Relaxed structures: Pt3Cd3AlAs

In Pt3Cd3AlAs, every Pt atom was replaced by Ni, Ir or Au. Each began in the structure of Pt3Cd3AlAs, and the atoms and the lattice relaxed within its symmetry.

Au3Cd3AlAs (Pmm2), held on the lattice of Pt3Cd3AlAs, relaxed in PBEsol (VASP):
{"group": "Pmm2", "cell": {"a": 3.639, "b": 8.617, "c": 4.329}, "sites": [["Al", "1a", 0, 0, 0.2346], ["As", "1d", 0.5, 0.5, 0.8024], ["Au", "1c", 0.5, 0, 0.7344], ["Au", "2h", 0.5, 0.2272, 0.2345], ["Cd", "1b", 0, 0.5, 0.2874], ["Cd", "2g", 0, 0.2478, 0.7361]]}
